Relaxed structures: Sr2CuZn

A uniaxial stress strained Sr2CuZn along [11-20]. Positive strain is tensile. The atoms and the rest of the lattice relaxed, so that the only stress is the imposed one.

Sr2CuZn (R3m), relaxed in HSEsol (our DFT code):
{"group": "R3m", "cell": {"a": 4.394, "c": 23.386}, "sites": [["Cu", "3a", 0, 0, 0.4187], ["Sr", "3a", 0, 0, 0.1722], ["Sr", "3a", 0, 0, 0.9989], ["Zn", "3a", 0, 0, 0.7523]]}

Sr2CuZn (R3m), relaxed in AM05 (SIESTA):
{"group": "R3m", "cell": {"a": 4.29, "c": 23.264}, "sites": [["Cu", "3a", 0, 0, 0.4184], ["Sr", "3a", 0, 0, 0.174], ["Sr", "3a", 0, 0, 0.9974], ["Zn", "3a", 0, 0, 0.7524]]}

Sr2CuZn (R3m), +1.2% uniaxial strain along [11-20], relaxed in r2SCAN (our DFT code):
{"group": "Cm", "cell": {"a": 7.492, "b": 4.407, "c": 8.368, "beta": 107.69}, "sites": [["Cu", "2a", 0.0824, 0.5, 0.7437], ["Sr", "2a", 0.002, 0, 0.0028], ["Sr", "2a", 0.3257, 0.5, 0.4837], ["Zn", "2a", 0.2477, 0, 0.7432]]}

Sr2CuZn (R3m), +1.2% uniaxial strain along [11-20], relaxed in PBEsol (our DFT code):
{"group": "Cm", "cell": {"a": 7.426, "b": 4.366, "c": 8.159, "beta": 107.97}, "sites": [["Cu", "2a", 0.0826, 0.5, 0.7438], ["Sr", "2a", 0.002, 0, 0.0035], ["Sr", "2a", 0.3256, 0.5, 0.483], ["Zn", "2a", 0.2475, 0, 0.7431]]}

Sr2CuZn (R3m), +1.2% uniaxial strain along [11-20], relaxed in HSEsol (our DFT code):
{"group": "Cm", "cell": {"a": 7.555, "b": 4.44, "c": 8.189, "beta": 108.23}, "sites": [["Cu", "2a", 0.083, 0.5, 0.7438], ["Sr", "2a", 0.0019, 0, 0.003], ["Sr", "2a", 0.3257, 0.5, 0.4835], ["Zn", "2a", 0.2473, 0, 0.7431]]}

Sr2CuZn (R3m), +2.4% uniaxial strain along [11-20], relaxed in r2SCAN (our DFT code):
{"group": "Cm", "cell": {"a": 7.452, "b": 4.459, "c": 8.355, "beta": 107.98}, "sites": [["Cu", "2a", 0.0834, 0.5, 0.7437], ["Sr", "2a", 0.0031, 0, 0.0024], ["Sr", "2a", 0.3235, 0.5, 0.4841], ["Zn", "2a", 0.2477, 0, 0.7432]]}

Sr2CuZn (R3m), +2.4% uniaxial strain along [11-20], relaxed in PBEsol (our DFT code):
{"group": "Cm", "cell": {"a": 7.389, "b": 4.418, "c": 8.146, "beta": 108.24}, "sites": [["Cu", "2a", 0.0837, 0.5, 0.7438], ["Sr", "2a", 0.0031, 0, 0.0033], ["Sr", "2a", 0.3236, 0.5, 0.4832], ["Zn", "2a", 0.2474, 0, 0.7431]]}

Sr2CuZn (R3m), +2.4% uniaxial strain along [11-20], relaxed in HSEsol (our DFT code):
{"group": "Cm", "cell": {"a": 7.535, "b": 4.493, "c": 8.164, "beta": 108.55}, "sites": [["Cu", "2a", 0.0837, 0.5, 0.7437], ["Sr", "2a", 0.0028, 0, 0.0027], ["Sr", "2a", 0.3239, 0.5, 0.4838], ["Zn", "2a", 0.2474, 0, 0.7432]]}

Sr2CuZn (R3m), +3.6% uniaxial strain along [11-20], relaxed in r2SCAN (our DFT code):
{"group": "Cm", "cell": {"a": 7.42, "b": 4.511, "c": 8.341, "beta": 108.35}, "sites": [["Cu", "2a", 0.0842, 0.5, 0.7437], ["Sr", "2a", 0.0045, 0, 0.0021], ["Sr", "2a", 0.3212, 0.5, 0.4844], ["Zn", "2a", 0.2479, 0, 0.7432]]}

Sr2CuZn (R3m), +3.6% uniaxial strain along [11-20], relaxed in PBEsol (our DFT code):
{"group": "Cm", "cell": {"a": 7.353, "b": 4.47, "c": 8.133, "beta": 108.58}, "sites": [["Cu", "2a", 0.0847, 0.5, 0.7438], ["Sr", "2a", 0.0045, 0, 0.0032], ["Sr", "2a", 0.3212, 0.5, 0.4833], ["Zn", "2a", 0.2474, 0, 0.7431]]}

Sr2CuZn (R3m), +3.6% uniaxial strain along [11-20], relaxed in HSEsol (our DFT code):
{"group": "Cm", "cell": {"a": 7.509, "b": 4.546, "c": 8.15, "beta": 108.89}, "sites": [["Cu", "2a", 0.0843, 0.5, 0.7437], ["Sr", "2a", 0.0041, 0, 0.0026], ["Sr", "2a", 0.3218, 0.5, 0.4839], ["Zn", "2a", 0.2477, 0, 0.7432]]}

Sr2CuZn (R3m), +3.6% uniaxial strain along [11-20], relaxed in HSE06 (our DFT code):
{"group": "Cm", "cell": {"a": 7.625, "b": 4.607, "c": 8.259, "beta": 108.88}, "sites": [["Cu", "2a", 0.0842, 0.5, 0.7438], ["Sr", "2a", 0.0043, 0, 0.0036], ["Sr", "2a", 0.3217, 0.5, 0.4829], ["Zn", "2a", 0.2476, 0, 0.7432]]}

Sr2CuZn (R3m), +3.6% uniaxial strain along [11-20], other dimensions held, relaxed in r2SCAN (our DFT code):
{"group": "Cm", "cell": {"a": 7.542, "b": 4.511, "c": 8.376, "beta": 107.47}, "sites": [["Cu", "2a", 0.4167, 0, 0.2562], ["Sr", "2a", 0.0006, 0, 0.001], ["Sr", "2a", 0.1728, 0, 0.5124], ["Zn", "2a", 0.2522, 0.5, 0.2569]]}

Sr2CuZn (R3m), +3.6% uniaxial strain along [11-20], other dimensions held, relaxed in PBEsol (our DFT code):
{"group": "Cm", "cell": {"a": 7.473, "b": 4.47, "c": 8.171, "beta": 107.75}, "sites": [["Cu", "2a", 0.4164, 0, 0.2562], ["Sr", "2a", 0.0004, 0, 0.0001], ["Sr", "2a", 0.173, 0, 0.5134], ["Zn", "2a", 0.2524, 0.5, 0.2569]]}

Sr2CuZn (R3m), +3.6% uniaxial strain along [11-20], other dimensions held, relaxed in HSEsol (our DFT code):
{"group": "Cm", "cell": {"a": 7.6, "b": 4.546, "c": 8.214, "beta": 107.96}, "sites": [["Cu", "2a", 0.4166, 0, 0.2562], ["Sr", "2a", 0.0005, 0, 0.0009], ["Sr", "2a", 0.1729, 0, 0.5126], ["Zn", "2a", 0.2522, 0.5, 0.2569]]}
